Monoclinic In4AsP3S8Se8 from first principles

This crystal was derived from InPS2Se2 (C2) by replacing 25% of the P by As in an ordered pattern.

How was it computed?
VASP relaxed the cell in r2SCAN, with PBE PAW potentials (P, S, As, Se, In_d), a 450 eV cutoff, Gaussian smearing of 0.02 eV. That geometry also served for the hybrid HSE06 (VASP).

Computing times, on virtual CPUs of a shared Intel Xeon server
Method | k-points | One run
r2SCAN (VASP) | 3×3×3 | not given
r2SCAN (GPAW) | 3×3×3 | 33 min on 8 CPUs
HSE06 (VASP) | 2×2×2 | not given
One run is the wall time to compute the 24-atom cell from scratch, at fixed geometry with those k-points, plus any analysis of its bands, orbitals and charges, which differs between methods.

The formation energy's elemental references include orthorhombic P and the S8 molecule.

Where are the atoms?
data_In4AsP3S8Se8
_symmetry_space_group_name_H-M 'C2'
_symmetry_Int_Tables_number 5
_cell_length_a 18.421
_cell_length_b 9.352
_cell_length_c 8.4
_cell_angle_alpha 90
_cell_angle_beta 115.34
_cell_angle_gamma 90
loop_
_atom_site_label
_atom_site_fract_x
_atom_site_fract_y
_atom_site_fract_z
As1 0 0.8702 0
P1 0.251 0.3697 0.2513
P2 0 0.3655 0.5
S1 0.2445 0.2539 0.0391
S2 0.0062 0.2527 0.7137
S3 0.2585 0.2581 0.467
S4 0.0068 0.7465 0.2257
Se1 0.1174 0.0042 0.0923
Se2 0.1384 0.4952 0.1615
Se3 0.1124 0.4907 0.5869
Se4 0.362 0.4985 0.3369
In1 0.1272 0.1266 0.3786
In2 0.375 0.119 0.1278

What does the calculation predict?
Property | r2SCAN | HSE06
Band gap (eV) | 1.91 | 2.60
Formation energy (eV/atom) | −0.401 | n/a
Volume per atom (Å³) | 27.25 | n/a
Harmonic-mean electron mass (m_e) | 1.208 | n/a

In r2SCAN the gap is direct in this ordered cell; the valence edge is mainly Se p and S p; the conduction edge is mainly Se p, S p and As s. PBEsol in the program VASP disagrees on the formation energy, giving −0.273 eV/atom.

What is known of its stability?
At 0 K, the machine-learned potential PET-OMat-S+D3(BJ) finds no imaginary vibration in a supercell of 48 atoms.